Computed properties of NbVGa6 (C2/m)

The starting structure is that of NbNi3 (I4/mmm), with Ni replaced by Ga and half of the Nb replaced by V in one ordered arrangement.

Method
GPAW relaxed the cell in PBEsol, with GPAW's PBE PAW data sets, plane waves to 550 eV, Gaussian smearing of 0.1 eV. That geometry also served for r2SCAN (GPAW). A copy was also relaxed with the machine-learned potential PET-MAD-S 1.6.

Computing times, on virtual CPUs of a shared server
Method | k-points | One run
PBEsol (GPAW) | 10×10×5 | 3.6 min on 4 CPUs
r2SCAN (GPAW) | 10×10×5 | 5.8 min on 8 CPUs
PET-MAD-S 1.6 | n/a | under 1 s on 1 CPU
One run is the wall time to compute the 8-atom cell from scratch, at fixed geometry with those k-points, plus any analysis of its bands, orbitals and charges, which differs between methods.

The density of states is a broadened average over interpolated bands, and can be 20% or more from the value at the Fermi level itself.

Structure
{"space_group": "C2/m (No. 12)", "abc_angstrom": [9.357, 3.741, 7.48], "angles": [90, 113.59, 90], "sites": [["V", "2a", 0, 0, 0], ["Ga", "4i", 0.7494, 0, 0.1231], ["Ga", "4i", 0.4999, 0, 0.2412], ["Ga", "4i", 0.2489, 0, 0.3727], ["Nb", "2c", 0, 0, 0.5]]}

Properties
Property | Method and value
Formation energy (eV/atom) | PBEsol gives −0.300, PET-MAD-S 1.6 gives −0.276
Volume per atom (Å³) | PBEsol gives 14.99, PET-MAD-S 1.6 gives 15.03
Bulk modulus (GPa) | PET-MAD-S 1.6 gives 116
Density of states at E_F (states/eV per atom) | PBEsol gives 0.23, r2SCAN gives 0.16

It has no band gap in PBEsol, and the states at the Fermi level are mainly V d and Nb d.

Stability
At 0 K, PET-MAD-S 1.6 finds no imaginary vibration in a supercell of 64 atoms.